Hexagonal KLaS2 from first principles

This crystal was modelled from KLaO2 (P63/mmc) by replacing O by S.

How was it computed?
r2SCAN: meta-GGA DFT (our DFT code), gave the structure
HSE06: hybrid DFT (VASP), at the r2SCAN geometry
PBEsol: plane-wave DFT (our DFT code), relaxed for itself

Computing times, on virtual CPUs of a shared AMD EPYC server
Method | k-points | One run
r2SCAN (our DFT code) | 7×7×2 | 22 s on 1 CPU
PBEsol (our DFT code) | 7×7×2 | 14 s on 1 CPU
r2SCAN+D3(BJ)-ATM (our DFT code) | 7×7×2 | 12 s on 1 CPU
HSE06 (VASP) | 4×4×1 | not given
RPA@r2SCAN (VASP) | n/a | not given
HSE06+BSE (VASP) | 7×7×2 | not given
One run is the wall time to compute the 8-atom cell from scratch, at fixed geometry with those k-points, plus any analysis of its bands, orbitals and charges, which differs between methods. Semilocal runs correct the energies, forces and stresses of HSE06 (VASP) for a coarse k-mesh, and a single run's time leaves them out. The time of a method with +BSE in its name includes its semilocal bands and screening, but not the run whose gap it borrows. The RPA's time for a cell covers about twenty starts of its program, on the primitive cell and several k-meshes, which count as one run.

The formation energy's elemental references include the S8 molecule. The HSE06 k-mesh is coarse, which can put its gap about 0.05 eV off.

Where are the atoms?
The crystal is hexagonal, P63/mmc (No. 194), with a = 4.278 Å, c = 14.787 Å. Its sites are S 4f (2/3, 1/3, 0.1045); K 2c (1/3, 2/3, 1/4); La 2a (0, 0, 0). K has 6 S at 3.28 Å; La has 6 S at 2.91 Å.

What does the calculation predict?
Property | r2SCAN | HSE06 | PBEsol
Band gap (eV) | 2.98 | 3.49 | 2.51
Formation energy (eV/atom) | −2.213 | n/a | −1.928
Volume per atom (Å³) | 29.29 | n/a | 28.24
Mean static permittivity | 11.9 | n/a | 12.6
Bulk modulus (GPa) | n/a | n/a | 40
Harmonic-mean electron mass (m_e) | 0.750 | 0.661 | 0.718

In r2SCAN the gap is indirect; the valence edge is mainly S p; the conduction edge is mainly La d. BEEF-vdW in the program VASP disagrees on the harmonic-mean electron mass, giving 1.025 m_e.

What has been measured?
A sample of this composition has been made, with a cell that fits R-3m (quoted by Jarý et al., 2015).

What is known of its stability?
At 0 K, r2SCAN finds no imaginary vibration at the zone centre, though BEEF-vdW in the program VASP finds it unstable, with imaginary vibration at the zone centre (down to 49i cm⁻¹). The RPA's numerical error is about 5 meV per atom in a crystal with a clear gap and 15 in one without, or at times three times that, so it doesn't resolve smaller differences. In RPA@r2SCAN (VASP), at the r2SCAN geometry, this crystal's formation energy from the elements is −2.190 eV/atom.